Relaxed structures: FePd2Ni5

One point defect at a time was put into FePd2Ni5: Fe vacancy; Ni-on-Fe antisite; Fe-on-Ni antisite (site 3 of 3). The perfect cell has 32 atoms. Its lattice was held, and the atoms relaxed.

FePd2Ni5 (Pbam), spin-polarized, relaxed in r2SCAN:
{"group": "Pbam", "cell": {"a": 5.122, "b": 10.268, "c": 3.625}, "sites": [["Fe", "2a", 0, 0, 0], ["Ni", "2c", 0, 0.5, 0], ["Ni", "4g", 0.0014, 0.2466, 0], ["Ni", "4h", 0.2492, 0.1254, 0.5], ["Pd", "4h", 0.2473, 0.374, 0.5]]}

A neutral Fe vacancy in FePd2Ni5 (Pbam), 32-atom cell, spin-polarized, relaxed in r2SCAN:
{"group": "C2/m", "cell": {"a": 10.244, "b": 7.251, "c": 10.268, "beta": 90.0}, "sites": [["Fe", "2b", 0, 0.5, 0], ["Fe", "4i", 0.2494, 0.5, 0.5008], ["Ni", "2c", 0, 0, 0.5], ["Ni", "2d", 0, 0.5, 0.5], ["Ni", "4i", 0.0032, 0.5, 0.2446], ["Ni", "4i", 0.0064, 0, 0.2469], ["Ni", "4i", 0.2422, 0.5, 0.752], ["Ni", "4i", 0.2463, 0, 0.7477], ["Ni", "4i", 0.2467, 0.5, 0.9981], ["Ni", "8j", 0.1227, 0.2497, 0.6281], ["Ni", "8j", 0.1315, 0.2516, 0.1277], ["Pd", "8j", 0.118, 0.2391, 0.8801], ["Pd", "8j", 0.1264, 0.2497, 0.3746]]}

A neutral Fe vacancy in FePd2Ni5 (Pbam), 32-atom cell, spin-polarized, relaxed in PBEsol:
{"group": "C2/m", "cell": {"a": 10.158, "b": 7.218, "c": 10.173, "beta": 90.0}, "sites": [["Fe", "2b", 0, 0.5, 0], ["Fe", "4i", 0.2497, 0.5, 0.5011], ["Ni", "2c", 0, 0, 0.5], ["Ni", "2d", 0, 0.5, 0.5], ["Ni", "4i", 0.0022, 0.5, 0.2439], ["Ni", "4i", 0.0065, 0, 0.2483], ["Ni", "4i", 0.243, 0.5, 0.7515], ["Ni", "4i", 0.2459, 0.5, 0.9969], ["Ni", "4i", 0.2462, 0, 0.7478], ["Ni", "8j", 0.1235, 0.2499, 0.6276], ["Ni", "8j", 0.1321, 0.2521, 0.1276], ["Pd", "8j", 0.1168, 0.2378, 0.881], ["Pd", "8j", 0.1262, 0.2505, 0.3752]]}

A neutral Ni-on-Fe antisite in FePd2Ni5 (Pbam), 32-atom cell, spin-polarized, relaxed in r2SCAN:
{"group": "C2/m", "cell": {"a": 10.244, "b": 7.251, "c": 10.268, "beta": 90.0}, "sites": [["Fe", "2b", 0, 0.5, 0], ["Fe", "4i", 0.2496, 0.5, 0.4997], ["Ni", "2a", 0, 0, 0], ["Ni", "2c", 0, 0, 0.5], ["Ni", "2d", 0, 0.5, 0.5], ["Ni", "4i", 0.0005, 0.5, 0.2472], ["Ni", "4i", 0.0006, 0, 0.246], ["Ni", "4i", 0.2469, 0.5, 0.7477], ["Ni", "4i", 0.2482, 0.5, 0.2518], ["Ni", "4i", 0.249, 0.5, 0.0004], ["Ni", "8j", 0.1247, 0.2488, 0.1252], ["Ni", "8j", 0.1251, 0.2495, 0.6254], ["Pd", "8j", 0.1238, 0.2491, 0.374], ["Pd", "8j", 0.126, 0.2486, 0.8746]]}

A neutral Ni-on-Fe antisite in FePd2Ni5 (Pbam), 32-atom cell, spin-polarized, relaxed in PBEsol:
{"group": "C2/m", "cell": {"a": 10.158, "b": 7.218, "c": 10.173, "beta": 90.0}, "sites": [["Fe", "2b", 0, 0.5, 0], ["Fe", "4i", 0.2497, 0.5, 0.5], ["Ni", "2a", 0, 0, 0], ["Ni", "2c", 0, 0, 0.5], ["Ni", "2d", 0, 0.5, 0.5], ["Ni", "4i", 0, 0, 0.7528], ["Ni", "4i", 0.0001, 0.5, 0.2467], ["Ni", "4i", 0.2486, 0.5, 0.7479], ["Ni", "4i", 0.2489, 0.5, 0.2522], ["Ni", "4i", 0.2491, 0.5, 0.0001], ["Ni", "8j", 0.1244, 0.2499, 0.1249], ["Ni", "8j", 0.1257, 0.2501, 0.6247], ["Pd", "8j", 0.1238, 0.2498, 0.3745], ["Pd", "8j", 0.126, 0.2491, 0.8748]]}

A neutral Fe-on-Ni antisite (site 3 of 3) in FePd2Ni5 (Pbam), 32-atom cell, spin-polarized, relaxed in r2SCAN:
32
Lattice="-5.1221 0 -3.6254 5.1221 0 -3.6254 0 -10.2681 0" pbc="T T T"
Pd -1.285 -8.991 -5.438
Fe 1.317 -8.926 -5.438
Ni -1.273 -6.417 -5.438
Pd 1.266 -6.397 -5.438
Pd -1.266 -3.842 -5.438
Ni 1.283 -3.83 -5.438
Ni -1.27 -1.3 -5.438
Pd 1.28 -1.271 -5.438
Ni -2.578 -10.263 -3.634
Ni 2.544 -10.263 -3.617
Ni -5.103 -7.745 -3.62
Ni -2.552 -7.671 -3.63
Ni 0.019 -7.745 -3.631
Ni 2.57 -7.671 -3.62
Fe -2.554 -5.135 -3.63
Ni 0.003 -5.134 -3.621
Fe 2.568 -5.135 -3.621
Ni -2.57 -2.598 -3.62
Ni 2.552 -2.598 -3.631
Ni -0.006 -2.541 -3.627
Ni 5.116 -2.541 -3.623
Fe -0.035 -0.033 -3.589
Pd -1.283 -8.958 -1.813
Ni 1.281 -8.994 -1.813
Ni -1.286 -6.405 -1.813
Pd 1.269 -6.434 -1.813
Ni 1.284 -3.851 -1.813
Pd -1.27 -3.838 -1.813
Ni -1.288 -1.286 -1.813
Pd 1.299 -1.307 -1.813
Ni 0.003 -5.134 -0.004
Fe -0.035 -0.033 -0.037

A neutral Fe-on-Ni antisite (site 3 of 3) in FePd2Ni5 (Pbam), 32-atom cell, spin-polarized, relaxed in PBEsol:
32
Lattice="-5.0789 0 -3.6091 5.0789 0 -3.6091 0 -10.1731 0" pbc="T T T"
Pd -1.275 -8.907 -5.414
Fe 1.296 -8.858 -5.414
Ni -1.275 -6.354 -5.414
Pd 1.249 -6.343 -5.414
Pd -1.253 -3.812 -5.414
Ni 1.281 -3.805 -5.414
Ni -1.255 -1.278 -5.414
Pd 1.271 -1.256 -5.414
Ni -2.555 -10.166 -3.615
Ni 2.524 -10.166 -3.603
Ni -5.069 -7.67 -3.604
Ni 0.01 -7.67 -3.614
Ni -2.544 -7.606 -3.608
Ni 2.535 -7.606 -3.61
Fe -2.535 -5.086 -3.612
Ni 0.002 -5.086 -3.605
Fe 2.544 -5.086 -3.607
Ni -2.537 -2.571 -3.604
Ni 2.542 -2.571 -3.615
Ni -5.073 -2.518 -3.608
Ni 0.006 -2.518 -3.611
Fe -0.029 -0.027 -3.583
Pd -1.275 -8.887 -1.805
Ni 1.265 -8.912 -1.805
Pd 1.254 -6.369 -1.805
Ni -1.286 -6.345 -1.805
Pd -1.255 -3.809 -1.805
Ni 1.283 -3.821 -1.805
Ni -1.268 -1.267 -1.805
Pd 1.29 -1.285 -1.805
Ni 0.002 -5.086 -0.004
Fe -0.029 -0.027 -0.026
